Relaxed structures: PtSi

In PtSi, one Si atom in 16 was replaced by Na or Nb. All runs used one cell of 32 atoms, in which the atoms and the lattice relaxed.

PtSi (Pnma), relaxed in HSE12s (doubtful: the k-mesh, or the interpolation on it, may be too coarse):
{"group": "Pnma", "cell": {"a": 5.576, "b": 3.598, "c": 5.915}, "sites": [["Pt", "4c", 0.0064, 0.75, 0.8082], ["Si", "4c", 0.1768, 0.25, 0.5833]]}

Na substituting for Si in PtSi (Pnma), 1 in 16, relaxed in r2SCAN:
32
Lattice="-5.6448 0 6.0154 5.5986 0 5.9717 5.6217 7.2106 -0.0219" pbc="T T T"
Pt 5.543 6.31 1.174
Pt 2.698 2.821 1.831
Si -1.038 0.901 2.531
Si 4.589 4.461 2.487
Si 0.973 2.705 3.507
Si 6.595 6.309 3.485
Pt -2.78 0.901 4.234
Pt 2.835 4.531 4.173
Pt 2.715 0.901 4.265
Pt 5.645 4.437 4.745
Pt 0.023 4.576 4.767
Pt -0.048 0.901 4.865
Si 3.83 2.658 5.44
Si 9.452 6.355 5.418
Si -1.818 2.713 5.588
Si 3.803 6.301 5.566
Si 1.817 4.486 6.426
Si 7.438 4.527 6.404
Si 1.724 0.901 6.518
Si -3.816 0.901 6.602
Pt 5.683 6.097 7.04
Pt 0.062 2.916 7.062
Pt 5.52 2.703 7.167
Pt 2.779 2.678 7.831
Pt 2.675 6.193 7.824
Pt 8.401 6.336 7.809
Na -1.067 0.901 8.322
Si 4.566 4.552 8.48
Si 0.952 2.651 9.43
Si 6.574 6.362 9.408
Pt 2.812 4.482 10.166
Pt 0.069 0.901 10.881

Na substituting for Si in PtSi (Pnma), 1 in 16, relaxed in PBEsol:
32
Lattice="-5.6146 0 5.9825 5.5731 0 5.9432 5.5939 7.1931 -0.0196" pbc="T T T"
Pt 5.537 6.285 1.16
Pt 2.704 2.812 1.831
Si -1.026 0.899 2.505
Si 4.569 4.449 2.47
Si 0.967 2.7 3.5
Si 6.561 6.291 3.48
Pt 2.798 4.524 4.139
Pt -2.782 0.899 4.197
Pt 2.685 0.899 4.221
Pt 5.594 4.426 4.736
Pt -0.063 0.899 4.85
Pt 0 4.565 4.755
Si 3.807 2.651 5.405
Si 9.401 6.341 5.386
Si -1.807 2.705 5.548
Si 3.787 6.286 5.528
Si 1.812 4.481 6.4
Si 7.406 4.511 6.38
Si 1.72 0.899 6.491
Si -3.795 0.899 6.577
Pt 0.08 2.898 7.021
Pt 5.674 6.093 7.001
Pt 5.516 2.706 7.122
Pt 2.789 2.674 7.796
Pt 2.683 6.179 7.794
Pt 8.383 6.317 7.777
Na -1.042 0.899 8.286
Si 4.548 4.542 8.433
Si 0.953 2.643 9.392
Si 6.547 6.348 9.372
Pt 2.777 4.467 10.101
Pt 0.053 0.899 10.844

Na substituting for Si in PtSi (Pnma), 1 in 16, relaxed in HSE12s:
32
Lattice="-5.6164 0 5.9886 5.574 0 5.9484 5.5952 7.1601 -0.0201" pbc="T T T"
Pt 5.519 6.262 1.16
Pt 2.689 2.798 1.831
Si -1.024 0.895 2.518
Si 4.573 4.434 2.48
Si 0.968 2.687 3.494
Si 6.563 6.263 3.474
Pt 2.818 4.503 4.148
Pt -2.765 0.895 4.201
Pt 2.699 0.895 4.238
Pt 5.615 4.405 4.736
Pt 0.02 4.545 4.756
Pt -0.05 0.895 4.852
Si 3.808 2.642 5.418
Si 9.403 6.308 5.398
Si 3.786 6.257 5.539
Si -1.809 2.693 5.559
Si 1.813 4.456 6.4
Si 7.408 4.494 6.38
Si 1.726 0.895 6.485
Si -3.794 0.895 6.574
Pt 0.06 2.893 7.029
Pt 5.655 6.058 7.009
Pt 5.498 2.688 7.128
Pt 2.766 2.658 7.805
Pt 2.668 6.152 7.799
Pt 8.362 6.292 7.785
Na -1.05 0.895 8.298
Si 4.551 4.516 8.448
Si 0.951 2.633 9.394
Si 6.546 6.317 9.374
Pt 2.797 4.447 10.116
Pt 0.076 0.895 10.846

Na substituting for Si in PtSi (Pnma), 1 in 16, relaxed in HSE06:
32
Lattice="-5.6216 0 5.9937 5.5788 0 5.9532 5.6002 7.1856 -0.0203" pbc="T T T"
Pt 5.528 6.283 1.162
Pt 2.696 2.808 1.832
Si -1.026 0.898 2.516
Si 4.576 4.449 2.479
Si 0.97 2.697 3.501
Si 6.571 6.285 3.481
Pt -2.771 0.898 4.206
Pt 2.7 0.898 4.239
Pt 2.816 4.519 4.15
Pt 5.616 4.419 4.74
Pt 0.016 4.563 4.76
Pt -0.052 0.898 4.855
Si 3.812 2.651 5.419
Si 9.412 6.331 5.399
Si 3.79 6.279 5.54
Si -1.811 2.703 5.56
Si 1.813 4.473 6.408
Si 7.414 4.509 6.388
Si 1.725 0.898 6.494
Si -3.798 0.898 6.585
Pt 0.062 2.902 7.034
Pt 5.663 6.08 7.014
Pt 5.506 2.699 7.135
Pt 2.772 2.667 7.811
Pt 2.674 6.174 7.805
Pt 8.373 6.315 7.791
Na -1.048 0.898 8.302
Si 4.554 4.533 8.453
Si 0.951 2.641 9.404
Si 6.551 6.341 9.384
Pt 2.795 4.463 10.124
Pt 0.072 0.898 10.858

Nb substituting for Si in PtSi (Pnma), 1 in 16, relaxed in r2SCAN:
32
Lattice="-5.8622 0 5.949 5.7285 0 5.8223 5.7954 7.1927 -0.0634" pbc="T T T"
Pt 5.651 6.313 1.064
Pt 2.621 2.732 1.863
Si 4.716 4.425 2.381
Si -1.107 0.899 2.493
Si 0.831 2.699 3.45
Si 6.626 6.292 3.386
Pt 2.655 0.899 4.047
Pt 2.969 4.594 4.108
Pt -2.823 0.899 4.217
Pt 5.836 4.406 4.616
Pt 0.041 4.585 4.679
Pt -0.092 0.899 4.827
Si 3.875 2.619 5.241
Si 9.67 6.371 5.178
Si 3.858 6.309 5.592
Si -1.938 2.682 5.655
Si 7.654 4.487 6.238
Si 1.859 4.504 6.301
Si 1.814 0.899 6.361
Si -3.998 0.899 6.493
Pt 5.584 2.677 6.95
Pt 5.874 6.13 6.889
Pt 0.078 2.861 6.953
Pt 2.854 2.688 7.644
Pt 8.65 6.302 7.581
Pt 2.554 6.259 7.749
Nb -1.184 0.899 8.18
Si 4.649 4.566 8.267
Si 1.014 2.685 9.237
Si 6.809 6.306 9.174
Pt 2.902 4.397 9.993
Pt 0.085 0.899 10.519

Nb substituting for Si in PtSi (Pnma), 1 in 16, relaxed in PBEsol:
32
Lattice="-5.8123 0 5.9125 5.683 0 5.7897 5.7477 7.1876 -0.0614" pbc="T T T"
Pt 5.638 6.304 1.056
Pt 2.633 2.741 1.871
Si 4.666 4.409 2.353
Si -1.087 0.898 2.472
Si 6.58 6.284 3.39
Si 0.833 2.7 3.451
Pt 2.631 0.898 4.006
Pt 2.909 4.596 4.075
Pt -2.836 0.898 4.17
Pt 5.755 4.395 4.597
Pt 0.008 4.59 4.659
Pt -0.118 0.898 4.823
Si 9.596 6.363 5.142
Si 3.848 2.622 5.203
Si 3.831 6.31 5.544
Si -1.917 2.674 5.606
Si 7.592 4.477 6.214
Si 1.811 0.898 6.332
Si 1.844 4.507 6.276
Si -3.971 0.898 6.47
Pt 5.854 6.123 6.837
Pt 5.573 2.68 6.907
Pt 0.106 2.861 6.898
Pt 8.609 6.298 7.546
Pt 2.862 2.687 7.608
Pt 2.568 6.244 7.722
Nb -1.153 0.898 8.102
Si 4.601 4.575 8.204
Si 6.747 6.314 9.127
Si 0.999 2.67 9.189
Pt 2.844 4.389 9.926
Pt 0.036 0.898 10.48

Nb substituting for Si in PtSi (Pnma), 1 in 16, relaxed in HSE12s:
32
Lattice="-5.8552 0 5.9362 5.7002 0 5.7886 5.7777 7.1238 -0.0738" pbc="T T T"
Pt 5.631 6.25 1.044
Pt 2.595 2.714 1.868
Si 4.692 4.365 2.359
Si -1.1 0.89 2.486
Si 0.81 2.685 3.441
Si 6.588 6.219 3.367
Pt 2.623 0.89 4.028
Pt 2.948 4.567 4.086
Pt -2.818 0.89 4.195
Pt 5.796 4.345 4.588
Pt 0.018 4.559 4.662
Pt -0.107 0.89 4.816
Si 9.627 6.312 5.132
Si 3.849 2.593 5.205
Si 3.837 6.258 5.589
Si -1.941 2.647 5.663
Si 7.623 4.439 6.187
Si 1.801 0.89 6.33
Si 1.845 4.466 6.261
Si -3.987 0.89 6.48
Pt 5.868 6.07 6.845
Pt 5.553 2.655 6.906
Pt 0.09 2.834 6.919
Pt 8.623 6.24 7.534
Pt 2.845 2.665 7.608
Pt 2.518 6.191 7.73
Nb -1.213 0.89 8.131
Si 4.615 4.54 8.221
Si 6.783 6.253 9.118
Si 1.005 2.652 9.192
Pt 2.871 4.337 9.948
Pt 0.075 0.89 10.475

Nb substituting for Si in PtSi (Pnma), 1 in 16, relaxed in HSE06:
32
Lattice="-5.8504 0 5.9358 5.7039 0 5.7965 5.7771 7.1547 -0.0697" pbc="T T T"
Pt 5.636 6.276 1.048
Pt 2.604 2.724 1.867
Si 4.691 4.384 2.36
Si -1.1 0.894 2.483
Si 0.815 2.693 3.445
Si 6.593 6.25 3.375
Pt 2.622 0.894 4.027
Pt 2.942 4.581 4.088
Pt -2.82 0.894 4.194
Pt 5.795 4.372 4.598
Pt 0.017 4.571 4.668
Pt -0.108 0.894 4.823
Si 9.633 6.343 5.138
Si 3.856 2.6 5.208
Si 3.843 6.281 5.585
Si -1.934 2.662 5.655
Si 7.625 4.46 6.204
Si 1.806 0.894 6.339
Si 1.848 4.484 6.273
Si -3.984 0.894 6.482
Pt 5.563 2.668 6.914
Pt 0.096 2.843 6.927
Pt 5.873 6.1 6.857
Pt 8.63 6.267 7.546
Pt 2.853 2.677 7.616
Pt 2.531 6.219 7.733
Nb -1.199 0.894 8.143
Si 4.617 4.56 8.227
Si 6.787 6.279 9.135
Si 1.01 2.664 9.204
Pt 2.869 4.363 9.954
Pt 0.077 0.894 10.486
